Relaxed structures: Sn2GeSi

In Sn2GeSi, one Si atom in 8 (next to 4 Sn) was replaced by P, As or Sb. All runs used one cell of 32 atoms, in which the atoms and the lattice relaxed.

Sn2GeSi (P3m1), relaxed in r2SCAN (our DFT code):
{"group": "P3m1", "cell": {"a": 4.276, "c": 14.149}, "sites": [["Ge", "1a", 0, 0, 0.4204], ["Ge", "1a", 0, 0, 0.5945], ["Si", "1a", 0, 0, 0.0933], ["Si", "1b", "1/3", "2/3", 0.6432], ["Sn", "1a", 0, 0, 0.9109], ["Sn", "1b", "1/3", "2/3", 0.8275], ["Sn", "1c", "2/3", "1/3", 0.1542], ["Sn", "1c", "2/3", "1/3", 0.356]]}

Sn2GeSi (P3m1), relaxed in PBEsol (our DFT code):
{"group": "P3m1", "cell": {"a": 4.256, "c": 14.13}, "sites": [["Ge", "1a", 0, 0, 0.4051], ["Ge", "1a", 0, 0, 0.5794], ["Si", "1a", 0, 0, 0.9064], ["Si", "1b", "1/3", "2/3", 0.3578], ["Sn", "1a", 0, 0, 0.0883], ["Sn", "1b", "1/3", "2/3", 0.1738], ["Sn", "1c", "2/3", "1/3", 0.6441], ["Sn", "1c", "2/3", "1/3", 0.8452]]}

Sn2GeSi (P3m1), relaxed in LDA (CP2K):
{"group": "P3m1", "cell": {"a": 4.2, "c": 13.868}, "sites": [["Ge", "1a", 0, 0, 0.4053], ["Ge", "1a", 0, 0, 0.5802], ["Si", "1a", 0, 0, 0.9067], ["Si", "1b", "1/3", "2/3", 0.3565], ["Sn", "1a", 0, 0, 0.0899], ["Sn", "1b", "1/3", "2/3", 0.1715], ["Sn", "1c", "2/3", "1/3", 0.6445], ["Sn", "1c", "2/3", "1/3", 0.8455]]}

P substituting for Si (next to 4 Sn) in Sn2GeSi (P3m1), 1 in 8, relaxed in r2SCAN (our DFT code):
{"group": "P3m1", "cell": {"a": 8.57, "c": 14.125}, "sites": [["Ge", "1a", 0, 0, 0.4046], ["Ge", "1a", 0, 0, 0.5792], ["Ge", "3d", 0, 0.5, 0.4048], ["Ge", "3d", 0.0005, 0.5003, 0.5795], ["P", "1a", 0, 0, 0.9069], ["Si", "1c", "2/3", "1/3", 0.358], ["Si", "3d", 0.0017, 0.5009, 0.9083], ["Si", "3d", 0.1661, 0.3322, 0.3567], ["Sn", "1a", 0, 0, 0.0895], ["Sn", "1b", "1/3", "2/3", 0.6436], ["Sn", "1b", "1/3", "2/3", 0.8456], ["Sn", "1c", "2/3", "1/3", 0.1736], ["Sn", "3d", 0.1671, 0.3343, 0.1718], ["Sn", "3d", 0.3332, 0.1666, 0.6429], ["Sn", "3d", 0.3385, 0.1693, 0.8452], ["Sn", "3d", 0.5006, 0.0013, 0.0904]]}

P substituting for Si (next to 4 Sn) in Sn2GeSi (P3m1), 1 in 8, relaxed in PBEsol (our DFT code):
{"group": "P3m1", "cell": {"a": 8.529, "c": 14.098}, "sites": [["Ge", "1a", 0, 0, 0.4042], ["Ge", "1a", 0, 0, 0.579], ["Ge", "3d", 0.0002, 0.5001, 0.4043], ["Ge", "3d", 0.0006, 0.5003, 0.5792], ["P", "1a", 0, 0, 0.9062], ["Si", "1c", "2/3", "1/3", 0.3593], ["Si", "3d", 0.0018, 0.5009, 0.908], ["Si", "3d", 0.1661, 0.3321, 0.3576], ["Sn", "1a", 0, 0, 0.0885], ["Sn", "1b", "1/3", "2/3", 0.6438], ["Sn", "1b", "1/3", "2/3", 0.8452], ["Sn", "1c", "2/3", "1/3", 0.1751], ["Sn", "3d", 0.1671, 0.3341, 0.1729], ["Sn", "3d", 0.3332, 0.1666, 0.6429], ["Sn", "3d", 0.3382, 0.1691, 0.8447], ["Sn", "3d", 0.5007, 0.0014, 0.0899]]}

P substituting for Si (next to 4 Sn) in Sn2GeSi (P3m1), 1 in 8, relaxed in LDA (CP2K):
{"group": "P3m1", "cell": {"a": 8.417, "c": 13.834}, "sites": [["Ge", "1a", 0, 0, 0.4044], ["Ge", "1a", 0, 0, 0.58], ["Ge", "3d", 0.0001, 0.5, 0.4043], ["Ge", "3d", 0.0006, 0.5003, 0.58], ["P", "1a", 0, 0, 0.9063], ["Si", "1c", "2/3", "1/3", 0.3578], ["Si", "3d", 0.0019, 0.501, 0.9084], ["Si", "3d", 0.1661, 0.3323, 0.3566], ["Sn", "1a", 0, 0, 0.0904], ["Sn", "1b", "1/3", "2/3", 0.6441], ["Sn", "1b", "1/3", "2/3", 0.8452], ["Sn", "1c", "2/3", "1/3", 0.1726], ["Sn", "3d", 0.167, 0.334, 0.1708], ["Sn", "3d", 0.3334, 0.1667, 0.6435], ["Sn", "3d", 0.3393, 0.1696, 0.8448], ["Sn", "3d", 0.5006, 0.0011, 0.0914]]}

As substituting for Si (next to 4 Sn) in Sn2GeSi (P3m1), 1 in 8, relaxed in r2SCAN (our DFT code):
{"group": "P3m1", "cell": {"a": 8.587, "c": 14.161}, "sites": [["As", "1a", 0, 0, 0.9072], ["Ge", "1a", 0, 0, 0.4047], ["Ge", "1a", 0, 0, 0.5795], ["Ge", "3d", 0.0003, 0.5001, 0.4049], ["Ge", "3d", 0.0006, 0.5003, 0.579], ["Si", "1c", "2/3", "1/3", 0.358], ["Si", "3d", 0.002, 0.501, 0.9083], ["Si", "3d", 0.1666, 0.3333, 0.3571], ["Sn", "1a", 0, 0, 0.0954], ["Sn", "1b", "1/3", "2/3", 0.6431], ["Sn", "1b", "1/3", "2/3", 0.845], ["Sn", "1c", "2/3", "1/3", 0.1736], ["Sn", "3d", 0.1683, 0.3367, 0.1727], ["Sn", "3d", 0.3342, 0.1671, 0.642], ["Sn", "3d", 0.3454, 0.1727, 0.8435], ["Sn", "3d", 0.5008, 0.0016, 0.0903]]}

As substituting for Si (next to 4 Sn) in Sn2GeSi (P3m1), 1 in 8, relaxed in PBEsol (our DFT code):
{"group": "P3m1", "cell": {"a": 8.546, "c": 14.135}, "sites": [["As", "1a", 0, 0, 0.9067], ["Ge", "1a", 0, 0, 0.4041], ["Ge", "1a", 0, 0, 0.5791], ["Ge", "3d", 0.0005, 0.5002, 0.4044], ["Ge", "3d", 0.0007, 0.5004, 0.5787], ["Si", "1c", "2/3", "1/3", 0.3594], ["Si", "3d", 0.0021, 0.5011, 0.908], ["Si", "3d", 0.1666, 0.3333, 0.358], ["Sn", "1a", 0, 0, 0.0947], ["Sn", "1b", "1/3", "2/3", 0.6432], ["Sn", "1b", "1/3", "2/3", 0.8445], ["Sn", "1c", "2/3", "1/3", 0.1753], ["Sn", "3d", 0.1685, 0.337, 0.1739], ["Sn", "3d", 0.3341, 0.1671, 0.6419], ["Sn", "3d", 0.3454, 0.1727, 0.8429], ["Sn", "3d", 0.501, 0.002, 0.0898]]}

As substituting for Si (next to 4 Sn) in Sn2GeSi (P3m1), 1 in 8, relaxed in LDA (CP2K):
{"group": "P3m1", "cell": {"a": 8.433, "c": 13.875}, "sites": [["As", "1a", 0, 0, 0.9065], ["Ge", "1a", 0, 0, 0.4046], ["Ge", "1a", 0, 0, 0.5803], ["Ge", "3d", 0.0003, 0.5002, 0.4045], ["Ge", "3d", 0.0007, 0.5003, 0.5795], ["Si", "1c", "2/3", "1/3", 0.3577], ["Si", "3d", 0.0022, 0.5011, 0.9084], ["Si", "3d", 0.1666, 0.3332, 0.3569], ["Sn", "1a", 0, 0, 0.0959], ["Sn", "1b", "1/3", "2/3", 0.6436], ["Sn", "1b", "1/3", "2/3", 0.8446], ["Sn", "1c", "2/3", "1/3", 0.1725], ["Sn", "3d", 0.1681, 0.3362, 0.1718], ["Sn", "3d", 0.3344, 0.1672, 0.6426], ["Sn", "3d", 0.3461, 0.1731, 0.8431], ["Sn", "3d", 0.5007, 0.0014, 0.0914]]}

Sb substituting for Si (next to 4 Sn) in Sn2GeSi (P3m1), 1 in 8, relaxed in r2SCAN (our DFT code):
{"group": "P3m1", "cell": {"a": 8.634, "c": 14.198}, "sites": [["Ge", "1a", 0, 0, 0.4033], ["Ge", "1a", 0, 0, 0.5786], ["Ge", "3d", 0.001, 0.5005, 0.5779], ["Ge", "3d", 0.0011, 0.5005, 0.4043], ["Sb", "1a", 0, 0, 0.9103], ["Si", "1c", "2/3", "1/3", 0.3588], ["Si", "3d", 0.0028, 0.5014, 0.9083], ["Si", "3d", 0.1679, 0.3357, 0.3585], ["Sn", "1a", 0, 0, 0.1088], ["Sn", "1b", "1/3", "2/3", 0.6418], ["Sn", "1b", "1/3", "2/3", 0.8438], ["Sn", "1c", "2/3", "1/3", 0.1743], ["Sn", "3d", 0.1714, 0.3427, 0.1744], ["Sn", "3d", 0.3349, 0.1674, 0.6394], ["Sn", "3d", 0.3564, 0.1782, 0.8403], ["Sn", "3d", 0.5016, 0.0031, 0.0904]]}

Sb substituting for Si (next to 4 Sn) in Sn2GeSi (P3m1), 1 in 8, relaxed in PBEsol (our DFT code):
{"group": "P3m1", "cell": {"a": 8.59, "c": 14.168}, "sites": [["Ge", "1a", 0, 0, 0.4021], ["Ge", "1a", 0, 0, 0.5777], ["Ge", "3d", 0.0011, 0.5005, 0.5777], ["Ge", "3d", 0.0013, 0.5006, 0.4039], ["Sb", "1a", 0, 0, 0.9107], ["Si", "1c", "2/3", "1/3", 0.3605], ["Si", "3d", 0.0031, 0.5015, 0.9079], ["Si", "3d", 0.1679, 0.3358, 0.3592], ["Sn", "1a", 0, 0, 0.1091], ["Sn", "1b", "1/3", "2/3", 0.6419], ["Sn", "1b", "1/3", "2/3", 0.8434], ["Sn", "1c", "2/3", "1/3", 0.1763], ["Sn", "3d", 0.1721, 0.3441, 0.1754], ["Sn", "3d", 0.3346, 0.1673, 0.6393], ["Sn", "3d", 0.3562, 0.1781, 0.8397], ["Sn", "3d", 0.5021, 0.0041, 0.0896]]}

Sb substituting for Si (next to 4 Sn) in Sn2GeSi (P3m1), 1 in 8, relaxed in LDA (CP2K):
{"group": "P3m1", "cell": {"a": 8.474, "c": 13.916}, "sites": [["Ge", "1a", 0, 0, 0.4033], ["Ge", "1a", 0, 0, 0.5795], ["Ge", "3d", 0.0009, 0.5004, 0.4042], ["Ge", "3d", 0.001, 0.5005, 0.5786], ["Sb", "1a", 0, 0, 0.9096], ["Si", "1c", "2/3", "1/3", 0.3582], ["Si", "3d", 0.0031, 0.5016, 0.9083], ["Si", "3d", 0.1677, 0.3355, 0.358], ["Sn", "1a", 0, 0, 0.1089], ["Sn", "1b", "1/3", "2/3", 0.6425], ["Sn", "1b", "1/3", "2/3", 0.8435], ["Sn", "1c", "2/3", "1/3", 0.173], ["Sn", "3d", 0.171, 0.3421, 0.1733], ["Sn", "3d", 0.335, 0.1675, 0.6402], ["Sn", "3d", 0.357, 0.1785, 0.8399], ["Sn", "3d", 0.5014, 0.0028, 0.0913]]}
